Relaxed structures: HfNb2VN4

One point defect at a time was put into HfNb2VN4: N vacancy (next to 3 Hf and 3 Nb); N vacancy (next to 3 Hf, 1 N and 3 V); Nb-on-V antisite. The perfect cell has 32 atoms. Its lattice was held, and the atoms relaxed.

A neutral N vacancy (next to 3 Hf and 3 Nb) in HfNb2VN4 (P3m1), 32-atom cell, relaxed in r2SCAN:
{"group": "P3m1", "cell": {"a": 5.929, "c": 10.907}, "sites": [["Hf", "1b", "1/3", "2/3", 0.3792], ["Hf", "3d", 0.3355, 0.1678, 0.381], ["N", "1a", 0, 0, 0.5133], ["N", "1a", 0, 0, 0.7429], ["N", "1a", 0, 0, 0.9996], ["N", "3d", 0.0009, 0.5005, 0.5116], ["N", "3d", 0.5001, 0.0003, 0.9968], ["N", "3d", 0.5003, 0.0005, 0.7418], ["N", "3d", 0.5007, 0.0014, 0.248], ["Nb", "1b", "1/3", "2/3", 0.8687], ["Nb", "1c", "2/3", "1/3", 0.1258], ["Nb", "3d", 0.1678, 0.3356, 0.1265], ["Nb", "3d", 0.333, 0.1665, 0.8697], ["V", "1c", "2/3", "1/3", 0.6247], ["V", "3d", 0.1655, 0.3309, 0.6236]]}

A neutral N vacancy (next to 3 Hf and 3 Nb) in HfNb2VN4 (P3m1), 32-atom cell, relaxed in PBEsol:
{"group": "P3m1", "cell": {"a": 5.901, "c": 10.797}, "sites": [["Hf", "1b", "1/3", "2/3", 0.3795], ["Hf", "3d", 0.3352, 0.1676, 0.3812], ["N", "1a", 0, 0, 0.5135], ["N", "1a", 0, 0, 0.743], ["N", "1a", 0, 0, 0.9994], ["N", "3d", 0.0002, 0.5001, 0.5126], ["N", "3d", 0.0005, 0.5002, 0.9962], ["N", "3d", 0.5004, 0.0008, 0.7422], ["N", "3d", 0.5006, 0.0011, 0.2475], ["Nb", "1b", "1/3", "2/3", 0.8685], ["Nb", "1c", "2/3", "1/3", 0.1252], ["Nb", "3d", 0.1677, 0.3355, 0.1257], ["Nb", "3d", 0.3329, 0.1664, 0.8697], ["V", "1c", "2/3", "1/3", 0.6252], ["V", "3d", 0.1656, 0.3311, 0.6239]]}

A neutral N vacancy (next to 3 Hf, 1 N and 3 V) in HfNb2VN4 (P3m1), 32-atom cell, relaxed in r2SCAN:
{"group": "P3m1", "cell": {"a": 5.929, "c": 10.907}, "sites": [["Hf", "1b", "1/3", "2/3", 0.3848], ["Hf", "3d", 0.3365, 0.1683, 0.3843], ["N", "1a", 0, 0, 0.2492], ["N", "1a", 0, 0, 0.7306], ["N", "1a", 0, 0, 0.9956], ["N", "3d", 0.0002, 0.5001, 0.7428], ["N", "3d", 0.0014, 0.5007, 0.2504], ["N", "3d", 0.5001, 0.0001, 0.5143], ["N", "3d", 0.5003, 0.0006, 0.9965], ["Nb", "1b", "1/3", "2/3", 0.8683], ["Nb", "1c", "2/3", "1/3", 0.1254], ["Nb", "3d", 0.166, 0.332, 0.1256], ["Nb", "3d", 0.3325, 0.1662, 0.8659], ["V", "1c", "2/3", "1/3", 0.6238], ["V", "3d", 0.1713, 0.3427, 0.6233]]}

A neutral N vacancy (next to 3 Hf, 1 N and 3 V) in HfNb2VN4 (P3m1), 32-atom cell, relaxed in PBEsol:
{"group": "P3m1", "cell": {"a": 5.901, "c": 10.797}, "sites": [["Hf", "1b", "1/3", "2/3", 0.3846], ["Hf", "3d", 0.3361, 0.1681, 0.3839], ["N", "1a", 0, 0, 0.2489], ["N", "1a", 0, 0, 0.7308], ["N", "1a", 0, 0, 0.9953], ["N", "3d", 0.0002, 0.5001, 0.5151], ["N", "3d", 0.0009, 0.5004, 0.7431], ["N", "3d", 0.0009, 0.5004, 0.2493], ["N", "3d", 0.5004, 0.0008, 0.9961], ["Nb", "1b", "1/3", "2/3", 0.8686], ["Nb", "1c", "2/3", "1/3", 0.1247], ["Nb", "3d", 0.1661, 0.3321, 0.1252], ["Nb", "3d", 0.3323, 0.1661, 0.8659], ["V", "1c", "2/3", "1/3", 0.6243], ["V", "3d", 0.1713, 0.3425, 0.6246]]}

A neutral Nb-on-V antisite in HfNb2VN4 (P3m1), 32-atom cell, relaxed in r2SCAN:
{"group": "P3m1", "cell": {"a": 5.929, "c": 10.907}, "sites": [["Hf", "1c", "2/3", "1/3", 0.3802], ["Hf", "3d", 0.1669, 0.3339, 0.38], ["N", "1b", "1/3", "2/3", 0.2487], ["N", "1b", "1/3", "2/3", 0.5107], ["N", "1b", "1/3", "2/3", 0.7427], ["N", "1b", "1/3", "2/3", 0.9976], ["N", "3d", 0.3332, 0.1666, 0.2486], ["N", "3d", 0.3334, 0.1667, 0.9978], ["N", "3d", 0.3381, 0.1691, 0.5094], ["N", "3d", 0.339, 0.1695, 0.7445], ["Nb", "1a", 0, 0, 0.1251], ["Nb", "1a", 0, 0, 0.626], ["Nb", "1c", "2/3", "1/3", 0.8701], ["Nb", "3d", 0.1673, 0.3346, 0.8701], ["Nb", "3d", 0.5001, 0.0002, 0.1252], ["V", "3d", 0.0035, 0.5017, 0.6239]]}

A neutral Nb-on-V antisite in HfNb2VN4 (P3m1), 32-atom cell, relaxed in PBEsol:
{"group": "P3m1", "cell": {"a": 5.901, "c": 10.797}, "sites": [["Hf", "1c", "2/3", "1/3", 0.3797], ["Hf", "3d", 0.167, 0.334, 0.38], ["N", "1b", "1/3", "2/3", 0.2481], ["N", "1b", "1/3", "2/3", 0.5117], ["N", "1b", "1/3", "2/3", 0.7429], ["N", "1b", "1/3", "2/3", 0.9972], ["N", "3d", 0.333, 0.1665, 0.248], ["N", "3d", 0.3331, 0.1665, 0.9975], ["N", "3d", 0.3391, 0.1695, 0.5102], ["N", "3d", 0.3403, 0.1701, 0.7448], ["Nb", "1a", 0, 0, 0.1247], ["Nb", "1a", 0, 0, 0.6264], ["Nb", "1c", "2/3", "1/3", 0.8706], ["Nb", "3d", 0.1673, 0.3345, 0.8701], ["Nb", "3d", 0.5, 0.0001, 0.1248], ["V", "3d", 0.0021, 0.5011, 0.6243]]}
